TaSbO5 (Pm)

This crystal was built from TaNbO5 (Pm; itself made from Ta2O5 by substitution) by replacing Nb by Sb.

We optimised the atoms and lattice with plane-wave PBEsol in ABINIT, keeping the symmetry. We then ran r2SCAN (VASP) on the result. For comparison we relaxed it with PW91 (VASP).

Computing times, on virtual CPUs of a shared server
Method | k-points | One run
PBEsol (ABINIT) | 6×6×4 | 2.7 min on 16 CPUs
PW91 (VASP) | 6×6×4 | not given
r2SCAN (VASP) | 6×6×4 | not given
One run is the wall time to compute the 7-atom cell from scratch, at fixed geometry with those k-points, plus any analysis of its bands, orbitals and charges, which differs between methods.

In r2SCAN and PW91, the valence edge lies off the points of symmetry and was only roughly located, which at times puts the hole mass 10% or more off.

The crystal is monoclinic (Pm). Its primitive cell in extended XYZ format, in Å:
7
Lattice="3.8599 0 -0.0711 0 3.8274 0 -1.9487 0 6.5465" pbc="T T T"
O 0.827 1.914 5.183
O 0.98 1.914 1.368
O -1.008 0 5.723
O 2.913 0 0.75
O 1.03 0 3.247
Sb 0.996 0 1.294
Ta 0.951 0 5.099

Ta has 6 O at 1.85 to 2.20 Å; Sb has 6 O at 1.92 to 2.12 Å.

Local-orbital PBE in the program SIESTA and the machine-learned potential MACE-MPA-0 relax the crystal into a higher symmetry, or very nearly so.

Band gap (eV): r2SCAN gives 1.83, PW91 gives 1.06
Formation energy (eV/atom): PBEsol gives −2.048, PW91 gives −2.106
Volume per atom (Å³): PBEsol gives 13.74, PW91 gives 14.14
Harmonic-mean electron mass (m_e): r2SCAN gives 0.483, PW91 gives 0.471
Harmonic-mean hole mass (m_e): r2SCAN gives 2.06, PW91 gives 2.04